Relaxed structures: Ni5AsTe2

In Ni5AsTe2, every As atom was replaced by P, Sb or Bi. Each began in the structure of Ni5AsTe2, and the atoms and the lattice relaxed within its symmetry.

Ni5AsTe2 (I4/mmm), relaxed in r2SCAN+rVV10 (our DFT code):
{"group": "I4/mmm", "cell": {"a": 3.717, "c": 18.646}, "sites": [["As", "2b", 0, 0, 0.5], ["Ni", "2a", 0, 0, 0], ["Ni", "8g", 0, 0.5, 0.0859], ["Te", "4e", 0, 0, 0.1747]]}

Ni5AsTe2 (I4/mmm), relaxed in LDA (SIESTA):
{"group": "I4/mmm", "cell": {"a": 3.63, "c": 18.482}, "sites": [["As", "2b", 0, 0, 0.5], ["Ni", "2a", 0, 0, 0], ["Ni", "8g", 0, 0.5, 0.0883], ["Te", "4e", 0, 0, 0.1816]]}

Ni5PTe2 (I4/mmm), unstable to distortion according to a learned potential, relaxed in rVV10 (our DFT code):
{"group": "I4/mmm", "cell": {"a": 3.905, "c": 17.709}, "sites": [["Ni", "2a", 0, 0, 0], ["Ni", "8g", 0, 0.5, 0.0785], ["P", "2b", 0, 0, 0.5], ["Te", "4e", 0, 0, 0.1724]]}

Ni5PTe2 (I4/mmm), unstable to distortion according to a learned potential, relaxed in LDA (SIESTA) (doubtful: it relaxed to a cell whose proportions differ from the given one's by over 8%):
{"group": "I4/mmm", "cell": {"a": 3.589, "c": 18.403}, "sites": [["Ni", "2a", 0, 0, 0], ["Ni", "8g", 0, 0.5, 0.0836], ["P", "2b", 0, 0, 0.5], ["Te", "4e", 0, 0, 0.1794]]}

Ni5SbTe2 (I4/mmm), relaxed in LDA (SIESTA):
{"group": "I4/mmm", "cell": {"a": 3.702, "c": 18.667}, "sites": [["Ni", "2a", 0, 0, 0], ["Ni", "8g", 0, 0.5, 0.0944], ["Sb", "2b", 0, 0, 0.5], ["Te", "4e", 0, 0, 0.184]]}

Ni5BiTe2 (I4/mmm), relaxed in rVV10 (our DFT code):
{"group": "I4/mmm", "cell": {"a": 3.919, "c": 19.265}, "sites": [["Bi", "2b", 0, 0, 0.5], ["Ni", "2a", 0, 0, 0], ["Ni", "8g", 0, 0.5, 0.0972], ["Te", "4e", 0, 0, 0.1797]]}

Ni5BiTe2 (I4/mmm), relaxed in LDA (SIESTA):
{"group": "I4/mmm", "cell": {"a": 3.756, "c": 18.748}, "sites": [["Bi", "2b", 0, 0, 0.5], ["Ni", "2a", 0, 0, 0], ["Ni", "8g", 0, 0.5, 0.0982], ["Te", "4e", 0, 0, 0.1851]]}

Ni5PTe2 (I4/mmm), held on the lattice of Ni5AsTe2, relaxed in r2SCAN+rVV10 (our DFT code):
{"group": "I4/mmm", "cell": {"a": 3.718, "c": 18.647}, "sites": [["Ni", "2a", 0, 0, 0], ["Ni", "8g", 0, 0.5, 0.0778], ["P", "2b", 0, 0, 0.5], ["Te", "4e", 0, 0, 0.1682]]}

Ni5PTe2 (I4/mmm), held on the lattice of Ni5AsTe2, relaxed in rVV10 (our DFT code):
{"group": "I4/mmm", "cell": {"a": 3.802, "c": 18.833}, "sites": [["Ni", "2a", 0, 0, 0], ["Ni", "8g", 0, 0.5, 0.0786], ["P", "2b", 0, 0, 0.5], ["Te", "4e", 0, 0, 0.1699]]}

Ni5PTe2 (I4/mmm), held on the lattice of Ni5AsTe2, relaxed in LDA (SIESTA):
{"group": "I4/mmm", "cell": {"a": 3.63, "c": 18.482}, "sites": [["Ni", "2a", 0, 0, 0], ["Ni", "8g", 0, 0.5, 0.0817], ["P", "2b", 0, 0, 0.5], ["Te", "4e", 0, 0, 0.1764]]}
